Relaxed structures: ZrTi3N2

Hydrostatic pressure was applied to ZrTi3N2. The atoms and the lattice relaxed at each pressure.

ZrTi3N2 (Imma), relaxed in r2SCAN+D3(BJ) (our DFT code):
{"group": "Imma", "cell": {"a": 6.167, "b": 6.964, "c": 7.307}, "sites": [["N", "4c", 0.25, 0.25, 0.25], ["N", "4e", 0, 0.25, 0.735], ["Ti", "4e", 0, 0.25, 0.4515], ["Ti", "8g", 0.25, 0.0491, 0.75], ["Zr", "4e", 0, 0.25, 0.0397]]}

ZrTi3N2 (Imma), relaxed in MS-PBEl (VASP):
{"group": "Imma", "cell": {"a": 6.212, "b": 7.031, "c": 7.361}, "sites": [["N", "4c", 0.25, 0.25, 0.25], ["N", "4e", 0, 0.25, 0.7359], ["Ti", "4e", 0, 0.25, 0.4511], ["Ti", "8g", 0.25, 0.0489, 0.75], ["Zr", "4e", 0, 0.25, 0.0402]]}

ZrTi3N2 (Imma), relaxed in HSE06 (our DFT code):
{"group": "Imma", "cell": {"a": 6.153, "b": 6.968, "c": 7.304}, "sites": [["N", "4c", 0.25, 0.25, 0.25], ["N", "4e", 0, 0.25, 0.7349], ["Ti", "4e", 0, 0.25, 0.4504], ["Ti", "8g", 0.25, 0.0501, 0.75], ["Zr", "4e", 0, 0.25, 0.0403]]}

ZrTi3N2 (Imma), relaxed in AM05 (SIESTA):
{"group": "Imma", "cell": {"a": 6.161, "b": 6.958, "c": 7.3}, "sites": [["N", "4c", 0.25, 0.25, 0.25], ["N", "4e", 0, 0.25, 0.7351], ["Ti", "4e", 0, 0.25, 0.4512], ["Ti", "8g", 0.25, 0.0488, 0.75], ["Zr", "4e", 0, 0.25, 0.0395]]}

ZrTi3N2 (Imma), at 2 GPa, relaxed in r2SCAN (our DFT code):
{"group": "Imma", "cell": {"a": 6.176, "b": 6.974, "c": 7.317}, "sites": [["N", "4c", 0.25, 0.25, 0.25], ["N", "4e", 0, 0.25, 0.7352], ["Ti", "4e", 0, 0.25, 0.4516], ["Ti", "8g", 0.25, 0.0491, 0.75], ["Zr", "4e", 0, 0.25, 0.0399]]}

ZrTi3N2 (Imma), at 2 GPa, relaxed in PBEsol (our DFT code):
{"group": "Imma", "cell": {"a": 6.129, "b": 6.921, "c": 7.269}, "sites": [["N", "4c", 0.25, 0.25, 0.25], ["N", "4e", 0, 0.25, 0.7346], ["Ti", "4e", 0, 0.25, 0.4507], ["Ti", "8g", 0.25, 0.049, 0.75], ["Zr", "4e", 0, 0.25, 0.0393]]}

ZrTi3N2 (Imma), at 2 GPa, relaxed in r2SCAN+D3(BJ) (our DFT code):
{"group": "Imma", "cell": {"a": 6.149, "b": 6.94, "c": 7.284}, "sites": [["N", "4c", 0.25, 0.25, 0.25], ["N", "4e", 0, 0.25, 0.7348], ["Ti", "4e", 0, 0.25, 0.4515], ["Ti", "8g", 0.25, 0.0489, 0.75], ["Zr", "4e", 0, 0.25, 0.0394]]}

ZrTi3N2 (Imma), at 4 GPa, relaxed in r2SCAN (our DFT code):
{"group": "Imma", "cell": {"a": 6.158, "b": 6.951, "c": 7.295}, "sites": [["N", "4c", 0.25, 0.25, 0.25], ["N", "4e", 0, 0.25, 0.7349], ["Ti", "4e", 0, 0.25, 0.4516], ["Ti", "8g", 0.25, 0.0489, 0.75], ["Zr", "4e", 0, 0.25, 0.0396]]}

ZrTi3N2 (Imma), at 4 GPa, relaxed in PBEsol (our DFT code):
{"group": "Imma", "cell": {"a": 6.112, "b": 6.898, "c": 7.247}, "sites": [["N", "4c", 0.25, 0.25, 0.25], ["N", "4e", 0, 0.25, 0.7344], ["Ti", "4e", 0, 0.25, 0.4507], ["Ti", "8g", 0.25, 0.0488, 0.75], ["Zr", "4e", 0, 0.25, 0.039]]}

ZrTi3N2 (Imma), at 4 GPa, relaxed in r2SCAN+D3(BJ) (our DFT code):
{"group": "Imma", "cell": {"a": 6.132, "b": 6.918, "c": 7.263}, "sites": [["N", "4c", 0.25, 0.25, 0.25], ["N", "4e", 0, 0.25, 0.7346], ["Ti", "4e", 0, 0.25, 0.4515], ["Ti", "8g", 0.25, 0.0487, 0.75], ["Zr", "4e", 0, 0.25, 0.0391]]}

ZrTi3N2 (Imma), at 8 GPa, relaxed in r2SCAN (our DFT code):
{"group": "Imma", "cell": {"a": 6.124, "b": 6.907, "c": 7.253}, "sites": [["N", "4c", 0.25, 0.25, 0.25], ["N", "4e", 0, 0.25, 0.7345], ["Ti", "4e", 0, 0.25, 0.4515], ["Ti", "8g", 0.25, 0.0486, 0.75], ["Zr", "4e", 0, 0.25, 0.0391]]}

ZrTi3N2 (Imma), at 8 GPa, relaxed in PBEsol (our DFT code):
{"group": "Imma", "cell": {"a": 6.078, "b": 6.856, "c": 7.206}, "sites": [["N", "4c", 0.25, 0.25, 0.25], ["N", "4e", 0, 0.25, 0.734], ["Ti", "4e", 0, 0.25, 0.4508], ["Ti", "8g", 0.25, 0.0484, 0.75], ["Zr", "4e", 0, 0.25, 0.0385]]}

ZrTi3N2 (Imma), at 8 GPa, relaxed in r2SCAN+D3(BJ) (our DFT code):
{"group": "Imma", "cell": {"a": 6.099, "b": 6.876, "c": 7.222}, "sites": [["N", "4c", 0.25, 0.25, 0.25], ["N", "4e", 0, 0.25, 0.7342], ["Ti", "4e", 0, 0.25, 0.4515], ["Ti", "8g", 0.25, 0.0484, 0.75], ["Zr", "4e", 0, 0.25, 0.0386]]}

ZrTi3N2 (Imma), at 8 GPa, relaxed in MS-PBEl (VASP):
{"group": "Imma", "cell": {"a": 6.14, "b": 6.932, "c": 7.269}, "sites": [["N", "4c", 0.25, 0.25, 0.25], ["N", "4e", 0, 0.25, 0.7352], ["Ti", "4e", 0, 0.25, 0.4514], ["Ti", "8g", 0.25, 0.0481, 0.75], ["Zr", "4e", 0, 0.25, 0.039]]}

ZrTi3N2 (Imma), at 8 GPa, relaxed in HSE06 (our DFT code):
{"group": "Imma", "cell": {"a": 6.088, "b": 6.88, "c": 7.22}, "sites": [["N", "4c", 0.25, 0.25, 0.25], ["N", "4e", 0, 0.25, 0.7341], ["Ti", "4e", 0, 0.25, 0.4506], ["Ti", "8g", 0.25, 0.0493, 0.75], ["Zr", "4e", 0, 0.25, 0.0392]]}

ZrTi3N2 (Imma), at 8 GPa, relaxed in AM05 (SIESTA):
{"group": "Imma", "cell": {"a": 6.092, "b": 6.867, "c": 7.215}, "sites": [["N", "4c", 0.25, 0.25, 0.25], ["N", "4e", 0, 0.25, 0.7343], ["Ti", "4e", 0, 0.25, 0.4513], ["Ti", "8g", 0.25, 0.0481, 0.75], ["Zr", "4e", 0, 0.25, 0.0385]]}
